Crystal record: SrRhAs (P213)

The starting structure is a calculated one, made by putting other elements into a structure from the Materials Project or the Crystallography Open Database and relaxing it with the learned potential PET-OMat.

VASP relaxed the cell in r2SCAN, with PBE PAW potentials (As, Sr_sv, Rh_pv), a 450 eV cutoff, Gaussian smearing of 0.1 eV. That geometry also served for the hybrid HSE06 (VASP). A copy was also relaxed with PBEsol (Quantum ESPRESSO) and the machine-learned potential SevenNet-0.

Computing times, on virtual CPUs of a shared Intel Xeon server
Method | k-points | One run
r2SCAN (VASP) | 5×5×5 | not given
r2SCAN (GPAW) | 5×5×5 | 5.8 min on 8 CPUs
PBEsol (Quantum ESPRESSO) | 5×5×5 | not given
rMS-RPBEl (VASP) | 5×5×5 | not given
HSE06 (VASP) | 6×6×6 | not given
SevenNet-0 | n/a | under 1 s on 1 CPU
PBEsol+DMFT (w2dynamics) | 6×6×6 | not given
One run is the wall time to compute the 12-atom cell from scratch, at fixed geometry with those k-points, plus any analysis of its bands, orbitals and charges, which differs between methods. HSE06 (VASP) takes its exact exchange from every second k-point along each axis. DMFT's k-points and times are for primitive cells, which can have fewer atoms, and one run covers its bands and all the iterations of its loop.

HSE06 tends to make a metal's bands too wide and its moments too large, so a GGA is often nearer to measurement. The density of states is a broadened average over interpolated bands, and can be 20% or more from the value at the Fermi level itself.

The crystal is cubic (P213). Its primitive cell in POSCAR format:
SrRhAs
1.0
6.5301 0 0
0 6.5301 0
0 0 6.5301
As Sr Rh
4 4 4
Direct
0.4165 0.4165 0.4165
0.0835 0.5835 0.9165
0.9165 0.0835 0.5835
0.5835 0.9165 0.0835
0.1257 0.1257 0.1257
0.3743 0.8743 0.6257
0.6257 0.3743 0.8743
0.8743 0.6257 0.3743
0.8383 0.8383 0.8383
0.6617 0.1617 0.3383
0.3383 0.6617 0.1617
0.1617 0.3383 0.6617

Formation energy (eV/atom): r2SCAN gives −1.009, PBEsol gives −0.856, SevenNet-0 gives −0.867
Volume per atom (Å³): r2SCAN gives 23.21, PBEsol gives 22.78, SevenNet-0 gives 23.59
Bulk modulus (GPa): SevenNet-0 gives 70
Density of states within 0.4 eV of E_F (states/eV per atom): r2SCAN gives 0.31, HSE06 gives 0.22, PBEsol gives 0.33

It has no band gap in r2SCAN, and the states at the Fermi level are mainly Rh d. It has none in HSE06 either. Dynamical mean-field theory (PBEsol+DMFT in w2dynamics; U = 4.5 eV and J = 0.67 eV on Rh d; a static U of 2 eV on As p) describes the paramagnet at 600 K. Such results depend on U and J, and some true Mott insulators stay metals. The paramagnet is a Fermi liquid. It has a mass enhancement of 1.1 and no large unscreened d moment.

At 0 K, SevenNet-0 finds no imaginary vibration at the zone centre.